Crystal record: CoCrP2 (Pmc21)

The starting structure is a calculated one, made by putting other elements into a structure from the Materials Project or the Crystallography Open Database and relaxing it with the learned potential PET-OMat.

The geometry is from r2SCAN (our DFT code, 500 eV cutoff) under symmetry constraints. Values from PBEsol (our DFT code) and the machine-learned potential MACE-MPA-0 follow a separate relaxation.

Computing times, on virtual CPUs of a shared AMD EPYC server
Method | k-points | One run
r2SCAN (our DFT code) | 11×6×7 | 1.9 min on 2 CPUs
r2SCAN (VASP) | 11×6×7 | not given
PBEsol (our DFT code) | 11×6×7 | 1.7 min on 1 CPU
v2-sregTM (VASP) | 11×6×7 | not given
r2SCAN+rVV10 (our DFT code) | 11×6×7 | 2.2 min on 1 CPU
MACE-MPA-0 | n/a | under 1 s on 1 CPU
PBEsol+DMFT (w2dynamics) | 12×8×6 | not given
One run is the wall time to compute the 8-atom cell from scratch, at fixed geometry with those k-points, plus any analysis of its bands, orbitals and charges, which differs between methods. DMFT's k-points and times are for primitive cells, which can have fewer atoms, and one run covers its bands and all the iterations of its loop.

r2SCAN tends to overstate a metal's moments. The formation energy's elemental references include orthorhombic P. Bulk CoCrP2 was computed with parallel spins. At its relaxed geometry under PBEsol, one antiparallel start ends within 15 meV per magnetic atom, so the true order is left open. That test may not hold for r2SCAN, which finds much larger moments.

The crystal is orthorhombic (Pmc21). Its primitive cell in extended XYZ format, in Å:
8
Lattice="-3.152 0 0 0 5.8069 0 0 0 -5.2058" pbc="T T T"
P 0 1.916 -1.636
P 0 3.891 -4.239
P -1.576 1.097 -3.607
P -1.576 4.71 -1.004
Cr 0 0.279 -0.001
Cr 0 5.528 -2.604
Co -1.576 2.622 -0.021
Co -1.576 3.185 -2.624

Formation energy (eV/atom): r2SCAN gives −0.510, PBEsol gives −0.674, MACE-MPA-0 gives −0.545
Spin moment per atom (μB): r2SCAN gives 0.29, PBEsol gives 0.21
Volume per atom (Å³): r2SCAN gives 11.91, PBEsol gives 11.48, MACE-MPA-0 gives 11.86
Bulk modulus (GPa): PBEsol gives 207, MACE-MPA-0 gives 163

It has no band gap in r2SCAN, and the states at the Fermi level are mainly Cr d and Co d. The hybrid HSE06 in our DFT code has no result, as its electronic state failed the program's own checks. Dynamical mean-field theory (PBEsol+DMFT in w2dynamics; U = 7.3 eV and J = 0.88 eV on Co d; U = 4.5 eV and J = 0.7 eV on Cr d; a static U of 2 eV on P p) describes the paramagnet at 600 K. Such results depend on U and J, and some true Mott insulators stay metals. The paramagnet is a metal whose quasiparticles are damped, so its mass enhancement is rough. It has a mass enhancement of 1.7 and unscreened d moments of up to 0.8 μB.

At 0 K, PBEsol finds no imaginary vibration at the zone centre.